Relaxed structures: YAgCu

In YAgCu, every Ag atom was replaced by Cd, In or Au. Each began in the structure of YAgCu, and the atoms and the lattice relaxed within its symmetry.

YAgCu (I4mm), relaxed in LDA (GPAW):
{"group": "I4mm", "cell": {"a": 3.494, "c": 8.883}, "sites": [["Ag", "2a", 0, 0, 0.3176], ["Cu", "2a", 0, 0, 0.6705], ["Y", "2a", 0, 0, 0.9995]]}

YAgCu (I4mm), relaxed in r2SCAN-L (VASP):
{"group": "I4mm", "cell": {"a": 3.598, "c": 9.096}, "sites": [["Ag", "2a", 0, 0, 0.3202], ["Cu", "2a", 0, 0, 0.6669], ["Y", "2a", 0, 0, 0.0006]]}

YAgCu (I4mm), relaxed in r2SCAN+SOC (our DFT code):
{"group": "I4mm", "cell": {"a": 3.574, "c": 9.102}, "sites": [["Ag", "2a", 0, 0, 0.318], ["Cu", "2a", 0, 0, 0.6695], ["Y", "2a", 0, 0, 0.0001]]}

YAgCu (I4mm), relaxed in HSE12s (our DFT code):
{"group": "I4mm", "cell": {"a": 3.634, "c": 9.112}, "sites": [["Ag", "2a", 0, 0, 0.3202], ["Cu", "2a", 0, 0, 0.6686], ["Y", "2a", 0, 0, 0.9988]]}

YAgCu (I4mm), relaxed in HSE06 (our DFT code):
{"group": "I4mm", "cell": {"a": 3.625, "c": 9.065}, "sites": [["Ag", "2a", 0, 0, 0.3206], ["Cu", "2a", 0, 0, 0.6679], ["Y", "2a", 0, 0, 0.9991]]}

YAgCu (I4mm), relaxed in optB88-vdW (SIESTA):
{"group": "I4mm", "cell": {"a": 3.585, "c": 9.075}, "sites": [["Ag", "2a", 0, 0, 0.3206], ["Cu", "2a", 0, 0, 0.6667], ["Y", "2a", 0, 0, 0.0003]]}

YCdCu (I4mm), relaxed in PBEsol (our DFT code):
{"group": "I4mm", "cell": {"a": 3.371, "c": 10.562}, "sites": [["Cd", "2a", 0, 0, 0.305], ["Cu", "2a", 0, 0, 0.6749], ["Y", "2a", 0, 0, 0.0078]]}

YCdCu (I4mm), relaxed in LDA (GPAW):
{"group": "I4mm", "cell": {"a": 3.325, "c": 10.391}, "sites": [["Cd", "2a", 0, 0, 0.3044], ["Cu", "2a", 0, 0, 0.6763], ["Y", "2a", 0, 0, 0.0069]]}

YCdCu (I4mm), relaxed in r2SCAN-L (VASP):
{"group": "I4mm", "cell": {"a": 3.409, "c": 10.789}, "sites": [["Cd", "2a", 0, 0, 0.3058], ["Cu", "2a", 0, 0, 0.6725], ["Y", "2a", 0, 0, 0.0093]]}

YCdCu (I4mm), relaxed in r2SCAN+SOC (our DFT code):
{"group": "I4mm", "cell": {"a": 3.394, "c": 10.766}, "sites": [["Cd", "2a", 0, 0, 0.3041], ["Cu", "2a", 0, 0, 0.6749], ["Y", "2a", 0, 0, 0.0085]]}

YCdCu (I4mm), relaxed in HSE12s (our DFT code):
{"group": "I4mm", "cell": {"a": 3.444, "c": 10.851}, "sites": [["Cd", "2a", 0, 0, 0.305], ["Cu", "2a", 0, 0, 0.6758], ["Y", "2a", 0, 0, 0.0068]]}

YCdCu (I4mm), relaxed in HSE06 (our DFT code):
{"group": "I4mm", "cell": {"a": 3.433, "c": 10.801}, "sites": [["Cd", "2a", 0, 0, 0.3052], ["Cu", "2a", 0, 0, 0.6749], ["Y", "2a", 0, 0, 0.0075]]}

YCdCu (I4mm), relaxed in optB88-vdW (SIESTA):
{"group": "I4mm", "cell": {"a": 3.387, "c": 10.824}, "sites": [["Cd", "2a", 0, 0, 0.307], ["Cu", "2a", 0, 0, 0.6712], ["Y", "2a", 0, 0, 0.0093]]}

YInCu (I4mm), relaxed in PBEsol (our DFT code):
{"group": "I4mm", "cell": {"a": 3.303, "c": 11.205}, "sites": [["Cu", "2a", 0, 0, 0.6725], ["In", "2a", 0, 0, 0.3051], ["Y", "2a", 0, 0, 0.01]]}

YInCu (I4mm), relaxed in LDA (GPAW):
{"group": "I4mm", "cell": {"a": 3.253, "c": 11.079}, "sites": [["Cu", "2a", 0, 0, 0.6732], ["In", "2a", 0, 0, 0.305], ["Y", "2a", 0, 0, 0.0094]]}

YInCu (I4mm), relaxed in r2SCAN+SOC (our DFT code):
{"group": "I4mm", "cell": {"a": 3.338, "c": 11.303}, "sites": [["Cu", "2a", 0, 0, 0.6728], ["In", "2a", 0, 0, 0.3043], ["Y", "2a", 0, 0, 0.0105]]}

YInCu (I4mm), relaxed in HSE12s (our DFT code):
{"group": "I4mm", "cell": {"a": 3.309, "c": 11.732}, "sites": [["Cu", "2a", 0, 0, 0.6714], ["In", "2a", 0, 0, 0.3062], ["Y", "2a", 0, 0, 0.0101]]}

YInCu (I4mm), relaxed in HSE06 (our DFT code):
{"group": "I4mm", "cell": {"a": 3.3, "c": 11.709}, "sites": [["Cu", "2a", 0, 0, 0.6704], ["In", "2a", 0, 0, 0.3061], ["Y", "2a", 0, 0, 0.0111]]}

YInCu (I4mm), relaxed in optB88-vdW (SIESTA):
{"group": "I4mm", "cell": {"a": 3.357, "c": 11.397}, "sites": [["Cu", "2a", 0, 0, 0.6666], ["In", "2a", 0, 0, 0.3083], ["Y", "2a", 0, 0, 0.0127]]}

YAuCu (I4mm), relaxed in PBEsol (our DFT code):
{"group": "I4mm", "cell": {"a": 3.574, "c": 8.785}, "sites": [["Au", "2a", 0, 0, 0.3243], ["Cu", "2a", 0, 0, 0.6679], ["Y", "2a", 0, 0, 0.9954]]}

YAuCu (I4mm), relaxed in LDA (GPAW):
{"group": "I4mm", "cell": {"a": 3.543, "c": 8.677}, "sites": [["Au", "2a", 0, 0, 0.3246], ["Cu", "2a", 0, 0, 0.6676], ["Y", "2a", 0, 0, 0.9953]]}

YAuCu (I4mm), relaxed in r2SCAN-L (VASP):
{"group": "I4mm", "cell": {"a": 3.642, "c": 8.846}, "sites": [["Au", "2a", 0, 0, 0.3272], ["Cu", "2a", 0, 0, 0.6648], ["Y", "2a", 0, 0, 0.9956]]}

YAuCu (I4mm), relaxed in r2SCAN+SOC (our DFT code):
{"group": "I4mm", "cell": {"a": 3.615, "c": 8.815}, "sites": [["Au", "2a", 0, 0, 0.3254], ["Cu", "2a", 0, 0, 0.6675], ["Y", "2a", 0, 0, 0.9947]]}

YAuCu (I4mm), relaxed in HSE12s (our DFT code):
{"group": "I4mm", "cell": {"a": 3.657, "c": 8.845}, "sites": [["Au", "2a", 0, 0, 0.3274], ["Cu", "2a", 0, 0, 0.6664], ["Y", "2a", 0, 0, 0.9938]]}

YAuCu (I4mm), relaxed in HSE06 (our DFT code):
{"group": "I4mm", "cell": {"a": 3.646, "c": 8.832}, "sites": [["Au", "2a", 0, 0, 0.327], ["Cu", "2a", 0, 0, 0.6663], ["Y", "2a", 0, 0, 0.9942]]}

YAuCu (I4mm), relaxed in optB88-vdW (SIESTA):
{"group": "I4mm", "cell": {"a": 3.614, "c": 8.881}, "sites": [["Au", "2a", 0, 0, 0.3258], ["Cu", "2a", 0, 0, 0.666], ["Y", "2a", 0, 0, 0.9958]]}

YCdCu (I4mm), held on the lattice of YAgCu, relaxed in r2SCAN (our DFT code):
{"group": "I4mm", "cell": {"a": 3.575, "c": 9.101}, "sites": [["Cd", "2a", 0, 0, 0.3161], ["Cu", "2a", 0, 0, 0.6707], ["Y", "2a", 0, 0, 0.0007]]}

YCdCu (I4mm), held on the lattice of YAgCu, relaxed in PBEsol (our DFT code):
{"group": "I4mm", "cell": {"a": 3.537, "c": 9.009}, "sites": [["Cd", "2a", 0, 0, 0.3163], ["Cu", "2a", 0, 0, 0.6707], ["Y", "2a", 0, 0, 0.0006]]}

YCdCu (I4mm), held on the lattice of YAgCu, relaxed in LDA (GPAW):
{"group": "I4mm", "cell": {"a": 3.494, "c": 8.883}, "sites": [["Cd", "2a", 0, 0, 0.316], ["Cu", "2a", 0, 0, 0.6714], ["Y", "2a", 0, 0, 0.0002]]}

YCdCu (I4mm), held on the lattice of YAgCu, relaxed in r2SCAN-L (VASP):
{"group": "I4mm", "cell": {"a": 3.6, "c": 9.092}, "sites": [["Cd", "2a", 0, 0, 0.3177], ["Cu", "2a", 0, 0, 0.6692], ["Y", "2a", 0, 0, 0.0006]]}

YCdCu (I4mm), held on the lattice of YAgCu, relaxed in r2SCAN+SOC (our DFT code):
{"group": "I4mm", "cell": {"a": 3.574, "c": 9.102}, "sites": [["Cd", "2a", 0, 0, 0.3161], ["Cu", "2a", 0, 0, 0.6709], ["Y", "2a", 0, 0, 0.0007]]}

YCdCu (I4mm), held on the lattice of YAgCu, relaxed in HSE12s (our DFT code):
{"group": "I4mm", "cell": {"a": 3.634, "c": 9.111}, "sites": [["Cd", "2a", 0, 0, 0.3182], ["Cu", "2a", 0, 0, 0.67], ["Y", "2a", 0, 0, 0.9994]]}

YCdCu (I4mm), held on the lattice of YAgCu, relaxed in HSE06 (our DFT code):
{"group": "I4mm", "cell": {"a": 3.625, "c": 9.065}, "sites": [["Cd", "2a", 0, 0, 0.3185], ["Cu", "2a", 0, 0, 0.6694], ["Y", "2a", 0, 0, 0.9997]]}

YCdCu (I4mm), held on the lattice of YAgCu, relaxed in optB88-vdW (SIESTA):
{"group": "I4mm", "cell": {"a": 3.584, "c": 9.082}, "sites": [["Cd", "2a", 0, 0, 0.3188], ["Cu", "2a", 0, 0, 0.6677], ["Y", "2a", 0, 0, 0.0011]]}
